Orthorhombic CaMgSb2 from first principles

The starting structure is a calculated one from the Alexandria database (agm005733364).

Method
r2SCAN: meta-GGA DFT (our DFT code), gave the structure
HSE06: hybrid DFT (our DFT code), at the r2SCAN geometry
PBEsol: plane-wave DFT (our DFT code), relaxed for itself

Computing times, on virtual CPUs of a shared AMD EPYC server
Method | k-points | One run
r2SCAN (our DFT code) | 6×6×3 | 67 s on 1 CPU
r2SCAN (VASP) | 6×6×3 | not given
PBEsol (our DFT code) | 6×6×3 | 22 s on 1 CPU
r2SCAN+D3(BJ) (our DFT code) | 6×6×3 | 38 s on 1 CPU
HSE06 (our DFT code) | 4×4×2 | 1.7 min on 1 CPU
HISS (our DFT code) | 4×4×2 | 2 min on 1 CPU
One run is the wall time to compute the 8-atom cell from scratch, at fixed geometry with those k-points, plus any analysis of its bands, orbitals and charges, which differs between methods.

To within 0.02 Å, the relaxed crystal has the higher symmetry P4/nmm. In a test of crystals so near a higher symmetry, about one in twenty had stopped over 1 meV per atom short of its minimum. Spin-orbit coupling is left out of the properties listed below, though the crystal holds Sb. A review of the runs doubts the band gap from HSE06 (our DFT code) and HISS (our DFT code), as the k-points may have missed a band edge, or a crossing of bands.

Structure
The crystal is orthorhombic (Pmmn). Its primitive cell in extended XYZ format, in Å:
8
Lattice="0 0 -4.41 0 -4.4074 0 -11.4481 0 0" pbc="T T T"
Mg -5.724 -3.306 -1.102
Mg -5.725 -1.102 -3.307
Ca -8.97 -3.306 -3.307
Ca -2.478 -1.102 -1.102
Sb -0.001 -3.306 -1.102
Sb -11.447 -1.102 -3.307
Sb -3.888 -3.306 -3.307
Sb -7.56 -1.102 -1.102

Ca has 8 Sb at 3.32 to 3.42 Å.

Properties
Property | Method and value
Band gap (eV) | r2SCAN gives 0.00, HSE06 gives 0.13, PBEsol gives 0.00
Formation energy (eV/atom) | r2SCAN gives −0.781, PBEsol gives −0.674
Volume per atom (Å³) | r2SCAN gives 27.81, PBEsol gives 26.62
Bulk modulus (GPa) | PBEsol gives 41
Shear modulus (GPa) | PBEsol gives 27
Debye temperature from elasticity (K) | PBEsol gives 260

It has no band gap in r2SCAN.

Stability
At 0 K, PBEsol finds no imaginary vibration at the zone centre, though the machine-learned potential PET-OMAD-S finds it unstable, with imaginary vibration at the zone centre (down to 55i cm⁻¹).